Relaxed structures: ZrWAlC

One point defect at a time was put into ZrWAlC: C vacancy; Zr vacancy; N interstitial. The perfect cell has 32 atoms. Its lattice was held, and the atoms relaxed.

A neutral C vacancy in ZrWAlC (P-6m2), 32-atom cell, relaxed in PBEsol (VASP):
{"group": "P3m1", "cell": {"a": 6.263, "c": 13.896}, "sites": [["Al", "1b", "1/3", "2/3", 0.0001], ["Al", "1c", "2/3", "1/3", 0.5041], ["Al", "3d", 0.1681, 0.3362, 0.4995], ["Al", "3d", 0.3327, 0.1663, 0.0003], ["C", "1a", 0, 0, 0.2687], ["C", "3d", 0.5, 0.0001, 0.2679], ["C", "3d", 0.5011, 0.0022, 0.7311], ["W", "1b", "1/3", "2/3", 0.3474], ["W", "1b", "1/3", "2/3", 0.6526], ["W", "3d", 0.3346, 0.1673, 0.3495], ["W", "3d", 0.3371, 0.1686, 0.6496], ["Zr", "1c", "2/3", "1/3", 0.1728], ["Zr", "1c", "2/3", "1/3", 0.828], ["Zr", "3d", 0.1664, 0.3328, 0.1723], ["Zr", "3d", 0.1674, 0.3348, 0.8279]]}

A neutral Zr vacancy in ZrWAlC (P-6m2), 32-atom cell, relaxed in PBEsol (VASP):
{"group": "P3m1", "cell": {"a": 6.263, "c": 13.896}, "sites": [["Al", "1a", 0, 0, 0.4989], ["Al", "1c", "2/3", "1/3", 0.9992], ["Al", "3d", 0.0064, 0.5032, 0.5006], ["Al", "3d", 0.1698, 0.3396, 0.9998], ["C", "1b", "1/3", "2/3", 0.268], ["C", "1b", "1/3", "2/3", 0.7314], ["C", "3d", 0.3315, 0.1657, 0.7334], ["C", "3d", 0.3353, 0.1677, 0.2685], ["W", "1c", "2/3", "1/3", 0.35], ["W", "1c", "2/3", "1/3", 0.6443], ["W", "3d", 0.1628, 0.3256, 0.6538], ["W", "3d", 0.1675, 0.3349, 0.3487], ["Zr", "1a", 0, 0, 0.1746], ["Zr", "3d", 0.5, 0.0001, 0.1717], ["Zr", "3d", 0.501, 0.002, 0.8254]]}

A neutral N interstitial in ZrWAlC (P-6m2), 32-atom cell, relaxed in PBEsol (VASP):
{"group": "P3m1", "cell": {"a": 6.263, "c": 13.896}, "sites": [["Al", "1a", 0, 0, 0.5011], ["Al", "1c", "2/3", "1/3", 0.9982], ["Al", "3d", 0.1705, 0.3409, 0.0005], ["Al", "3d", 0.5012, 0.0024, 0.5008], ["C", "1b", "1/3", "2/3", 0.2748], ["C", "1b", "1/3", "2/3", 0.7307], ["C", "3d", 0.3303, 0.1651, 0.7318], ["C", "3d", 0.3326, 0.1663, 0.269], ["N", "1b", "1/3", "2/3", 0.0688], ["W", "1c", "2/3", "1/3", 0.3489], ["W", "1c", "2/3", "1/3", 0.6518], ["W", "3d", 0.1648, 0.3295, 0.3511], ["W", "3d", 0.1655, 0.331, 0.651], ["Zr", "1a", 0, 0, 0.1735], ["Zr", "1a", 0, 0, 0.8314], ["Zr", "3d", 0.0078, 0.5039, 0.1727], ["Zr", "3d", 0.5004, 0.0009, 0.8255]]}
